Relaxed structures: WMo2Ni2

A uniaxial stress strained WMo2Ni2 along [100]. Positive strain is tensile. Indices refer to the conventional cell of the ordered crystal (C2/m). The atoms and the rest of the lattice relaxed, so that the only stress is the imposed one.

WMo2Ni2 (C2/m), -2% uniaxial strain along [100], relaxed in PBE (VASP):
{"group": "C2/m", "cell": {"a": 8.629, "b": 2.643, "c": 6.696, "beta": 115.04}, "sites": [["Mo", "4i", 0.1819, 0, 0.2697], ["Ni", "4i", 0.1043, 0.5, 0.9023], ["W", "2c", 0, 0, 0.5]]}

WMo2Ni2 (C2/m), -1% uniaxial strain along [100], relaxed in PBE (VASP):
{"group": "C2/m", "cell": {"a": 8.717, "b": 2.638, "c": 6.688, "beta": 115.41}, "sites": [["Mo", "4i", 0.1818, 0, 0.2701], ["Ni", "4i", 0.1044, 0.5, 0.9018], ["W", "2c", 0, 0, 0.5]]}

WMo2Ni2 (C2/m), +1% uniaxial strain along [100], relaxed in PBE (VASP):
{"group": "C2/m", "cell": {"a": 8.893, "b": 2.629, "c": 6.68, "beta": 116.29}, "sites": [["Mo", "4i", 0.1814, 0, 0.2709], ["Ni", "4i", 0.1049, 0.5, 0.9007], ["W", "2c", 0, 0, 0.5]]}

WMo2Ni2 (C2/m), +2% uniaxial strain along [100], relaxed in PBE (VASP):
{"group": "C2/m", "cell": {"a": 8.981, "b": 2.626, "c": 6.68, "beta": 116.87}, "sites": [["Mo", "4i", 0.181, 0, 0.2713], ["Ni", "4i", 0.1055, 0.5, 0.9002], ["W", "2c", 0, 0, 0.5]]}

WMo2Ni2 (C2/m), +2% uniaxial strain along [100], other dimensions held, relaxed in PBE (VASP):
{"group": "C2/m", "cell": {"a": 8.981, "b": 2.634, "c": 6.708, "beta": 116.27}, "sites": [["Mo", "4i", 0.1817, 0, 0.2713], ["Ni", "4i", 0.1044, 0.5, 0.9004], ["W", "2c", 0, 0, 0.5]]}
